Relaxed structures: Ga2Al3As2Sb3

Films of Ga2Al3As2Sb3 with (11-20) faces were cut to different thicknesses. Each has the bulk's composition, and bare surfaces. Indices refer to the conventional cell of the ordered crystal (R3m). The in-plane lattice was held at the bulk's, and all atoms relaxed.

Ga2Al3As2Sb3 (R3m), relaxed in r2SCAN:
{"group": "R3m", "cell": {"a": 4.225, "c": 51.726}, "sites": [["Al", "3a", 0, 0, 0.3952], ["Al", "3a", 0, 0, 0.6046], ["Al", "3a", 0, 0, 0.7987], ["As", "3a", 0, 0, 0.0478], ["As", "3a", 0, 0, 0.6522], ["Ga", "3a", 0, 0, 0.0001], ["Ga", "3a", 0, 0, 0.2017], ["Sb", "3a", 0, 0, 0.2528], ["Sb", "3a", 0, 0, 0.4468], ["Sb", "3a", 0, 0, 0.8502]]}

Ga2Al3As2Sb3 (R3m), relaxed in PBEsol:
{"group": "R3m", "cell": {"a": 4.215, "c": 51.586}, "sites": [["Al", "3a", 0, 0, 0.3949], ["Al", "3a", 0, 0, 0.6049], ["Al", "3a", 0, 0, 0.7987], ["As", "3a", 0, 0, 0.0478], ["As", "3a", 0, 0, 0.6525], ["Ga", "3a", 0, 0, 0.2018], ["Ga", "3a", 0, 0, 0.9998], ["Sb", "3a", 0, 0, 0.2528], ["Sb", "3a", 0, 0, 0.4466], ["Sb", "3a", 0, 0, 0.8502]]}

The (11-20) surface of Ga2Al3As2Sb3 (R3m), 4.2 Å film, relaxed in r2SCAN:
20
Lattice="17.4145 0.0011 0 -1.0255 7.2456 0 0 0 15.1077" pbc="T T F"
Sb 9.073 2.727 6.118
Sb 12.17 5.771 6.113
Sb 4.908 6.915 6.123
As 16.269 1.337 6.47
As 1.839 4.039 6.465
Al 6.792 1.927 7.236
Ga 9.9 4.985 7.225
Ga -0.338 3.453 7.338
Al 2.625 6.195 7.273
Al 14.097 0.695 7.351
Al 3.138 2.572 7.834
Al 13.585 4.318 7.757
Ga -0.851 7.076 7.769
Ga 10.412 1.362 7.882
Al 6.279 5.55 7.872
As 2.351 0.417 8.643
As 15.756 4.959 8.638
Sb 12.683 2.149 8.995
Sb 5.421 3.292 8.984
Sb 8.56 6.349 8.99

The (11-20) surface of Ga2Al3As2Sb3 (R3m), 4.2 Å film, relaxed in PBEsol:
20
Lattice="17.3669 0 0 -1.0232 7.2291 0 0 0 15.1077" pbc="T T F"
Sb 9.026 2.746 6.118
Sb 12.129 5.755 6.11
Sb 4.881 6.924 6.105
As 16.23 1.322 6.447
As 1.838 4.026 6.43
Al 6.776 1.919 7.277
Ga -0.329 3.437 7.34
Ga 9.874 4.978 7.255
Al 2.628 6.169 7.293
Al 14.068 0.677 7.369
Al 13.557 4.292 7.739
Al 3.14 2.555 7.815
Al 6.265 5.534 7.83
Ga -0.841 7.051 7.768
Ga 10.386 1.363 7.853
As 2.349 0.411 8.678
As 15.718 4.937 8.66
Sb 12.64 2.14 8.998
Sb 5.393 3.309 9.003
Sb 8.514 6.361 8.989

The (11-20) surface of Ga2Al3As2Sb3 (R3m), 6.3 Å film, relaxed in r2SCAN:
30
Lattice="17.4145 0.0011 0 -1.0255 7.2456 0 0 0 17.2154" pbc="T T F"
Sb 4.979 6.783 6.142
Sb 9.264 2.494 6.151
Sb 12.456 5.442 6.153
As 16.52 1.139 6.421
As 1.924 3.978 6.43
Al 6.749 1.973 6.826
Ga 9.951 4.945 6.831
Al 14.194 0.624 6.897
Ga -0.361 3.448 7.024
Al 2.519 6.285 6.995
Ga 17.287 0.153 8.608
As 2.353 0.489 8.608
Ga 10.071 1.703 8.608
Sb 12.743 2.031 8.608
Al 2.709 3.02 8.608
Sb 5.379 3.382 8.608
Al 13.319 4.646 8.608
As 15.796 4.895 8.608
Al 5.85 6.024 8.608
Sb 8.546 6.327 8.608
Ga -0.361 3.448 10.191
Al 2.519 6.285 10.221
Al 14.194 0.624 10.319
Al 6.749 1.973 10.389
Ga 9.951 4.945 10.385
As 16.52 1.139 10.795
As 1.924 3.978 10.786
Sb 9.264 2.494 11.064
Sb 12.456 5.442 11.063
Sb 4.979 6.783 11.073

The (11-20) surface of Ga2Al3As2Sb3 (R3m), 6.3 Å film, relaxed in PBEsol:
30
Lattice="17.3669 0 0 -1.0232 7.2291 0 0 0 17.2154" pbc="T T F"
Sb 4.973 6.761 6.135
Sb 9.243 2.483 6.156
Sb 12.417 5.417 6.154
As 16.49 1.12 6.413
As 1.928 3.962 6.413
Al 14.165 0.607 6.93
Al 6.736 1.959 6.863
Ga 9.918 4.93 6.856
Ga -0.355 3.431 7.038
Al 2.525 6.264 7.02
Ga 17.233 0.155 8.608
As 2.344 0.502 8.608
Ga 10.034 1.72 8.608
Sb 12.702 2.039 8.608
Al 2.681 3.033 8.608
Sb 5.349 3.396 8.608
Al 13.268 4.656 8.608
As 15.749 4.885 8.608
Al 5.809 6.044 8.608
Sb 8.505 6.33 8.608
Ga -0.355 3.431 10.177
Al 2.525 6.264 10.195
Al 14.165 0.607 10.286
Al 6.736 1.959 10.353
Ga 9.918 4.93 10.359
As 16.49 1.12 10.802
As 1.928 3.962 10.803
Sb 9.243 2.483 11.059
Sb 12.417 5.417 11.061
Sb 4.973 6.761 11.081

The (11-20) surface of Ga2Al3As2Sb3 (R3m), 8.4 Å film, relaxed in r2SCAN:
40
Lattice="17.4145 0.0011 0 -1.0255 7.2456 0 0 0 19.3231" pbc="T T F"
Sb 12.479 5.451 6.047
Sb 9.272 2.482 6.07
Sb 4.938 6.789 6.059
As 16.529 1.15 6.485
As 1.928 3.973 6.498
Al 6.804 1.903 6.893
Ga 10.025 4.878 6.871
Al 14.227 0.562 6.997
Al 2.566 6.247 7.136
Ga -0.322 3.426 7.191
Ga 10.15 1.607 8.441
Al 13.372 4.566 8.422
Al 5.962 5.915 8.378
Ga 17.329 0.098 8.576
Al 2.793 2.941 8.56
Sb 8.617 6.257 8.615
As 2.379 0.441 8.698
Sb 12.785 1.983 8.664
Sb 5.453 3.312 8.662
As 15.823 4.862 8.689
As 16.336 1.239 10.634
As 1.867 4.064 10.626
Sb 9.129 2.634 10.708
Ga 16.816 3.721 10.747
Sb 12.272 5.606 10.659
Sb 4.94 6.935 10.661
Al 2.28 6.564 10.763
Al 13.885 0.943 10.901
Al 6.475 2.292 10.945
Ga 9.638 5.23 10.882
Ga -0.835 7.049 12.132
Al 3.079 2.625 12.187
Al 13.715 4.185 12.326
Al 6.291 5.526 12.43
Ga 10.538 1.256 12.453
As 2.44 0.35 12.825
As 16.017 4.773 12.839
Sb 12.992 1.828 13.276
Sb 5.451 3.166 13.264
Sb 8.759 6.105 13.253

The (11-20) surface of Ga2Al3As2Sb3 (R3m), 8.4 Å film, relaxed in PBEsol:
40
Lattice="17.3669 0 0 -1.0232 7.2291 0 0 0 19.3231" pbc="T T F"
Sb 12.44 5.439 6.037
Sb 4.924 6.777 6.044
Sb 9.248 2.473 6.074
As 16.488 1.14 6.484
As 1.935 3.959 6.484
Al 6.802 1.879 6.95
Ga 10.006 4.856 6.903
Al 14.193 0.542 7.053
Ga -0.311 3.411 7.216
Al 2.584 6.221 7.184
Ga 10.112 1.607 8.44
Al 13.324 4.565 8.407
Al 5.937 5.914 8.359
Ga 17.274 0.098 8.582
Al 2.781 2.943 8.561
Sb 8.585 6.245 8.626
As 2.367 0.45 8.71
Sb 12.737 1.989 8.69
Sb 5.435 3.316 8.688
As 15.773 4.853 8.697
As 16.285 1.238 10.626
As 1.855 4.064 10.613
Sb 12.225 5.604 10.633
Sb 4.923 6.93 10.636
Sb 9.097 2.63 10.698
Ga 16.762 3.712 10.741
Al 2.269 6.558 10.762
Al 13.836 0.951 10.916
Ga 9.6 5.222 10.883
Al 6.449 2.3 10.964
Al 3.095 2.606 12.139
Ga -0.823 7.026 12.107
Al 13.681 4.157 12.27
Ga 10.518 1.242 12.42
Al 6.291 5.494 12.373
As 2.446 0.345 12.839
As 15.977 4.754 12.839
Sb 8.737 6.087 13.249
Sb 12.952 1.824 13.286
Sb 5.436 3.162 13.279
